Crystal record: BaBi2Sc2O7 (R32)

BaBi2Sc2O7 was derived from BaBi2Al2O7 (R32) by replacing Al by Sc.

Method
HSE06: hybrid DFT (VASP), gave the structure
r2SCAN: meta-GGA DFT (VASP), relaxed for itself
MACE-MPA-0: machine-learned potential, relaxed for itself
LAK: meta-GGA DFT (VASP), at the HSE06 geometry

Computing times, on virtual CPUs of a shared Intel Xeon server
Method | k-points | One run
HSE06 (VASP) | 3×3×3 | 10 min on 16 CPUs
r2SCAN (VASP) | 6×6×6 | 4.1 min on 6 CPUs
LAK (VASP) | 6×6×6 | 13 min on 2 CPUs
SCAN+rVV10 (VASP) | 6×6×6 | 9.4 min on 2 CPUs
MACE-MPA-0 | n/a | under 1 s on 1 CPU
One run is the wall time to compute the 12-atom cell from scratch, at fixed geometry with those k-points, plus any analysis of its bands, orbitals and charges, which differs between methods. Semilocal runs correct the energies, forces and stresses of HSE06 (VASP) for a coarse k-mesh, and a single run's time leaves them out.

Spin-orbit coupling is left out of the properties listed below, though the crystal holds Bi. The HSE06 k-mesh is coarse, which can put its gap about 0.05 eV off.

Properties
Property | Method and value
Band gap (eV) | HSE06 gives 4.74, r2SCAN gives 3.95, LAK gives 3.93
Formation energy (eV/atom) | HSE06 gives −2.430, r2SCAN gives −2.532, MACE-MPA-0 gives −2.476
Volume per atom (Å³) | HSE06 gives 20.52, r2SCAN gives 20.35, MACE-MPA-0 gives 21.20
Harmonic-mean electron mass (m_e) | r2SCAN gives 1.480
Harmonic-mean hole mass (m_e) | r2SCAN gives 2.85

In HSE06 the gap is indirect; the valence edge is mainly O p.

Stability
At 0 K, MACE-MPA-0 finds it unstable, with imaginary vibration at the zone centre (down to 57i cm⁻¹).

Structure
data_BaBi2Sc2O7
_symmetry_space_group_name_H-M 'R32'
_symmetry_Int_Tables_number 155
_cell_length_a 5.851
_cell_length_b 5.851
_cell_length_c 24.92
_cell_angle_alpha 90
_cell_angle_beta 90
_cell_angle_gamma 120
loop_
_atom_site_label
_atom_site_fract_x
_atom_site_fract_y
_atom_site_fract_z
O1 0 0 0.5
O2 0.3838 0.016 0.0668
Sc1 0 0 0.4227
Ba1 0 0 0
Bi1 0 0 0.2236

Ba has 6 O at 2.76 Å; Sc has 4 O at 1.93 to 1.99 Å; Bi has 3 O at 2.06 Å.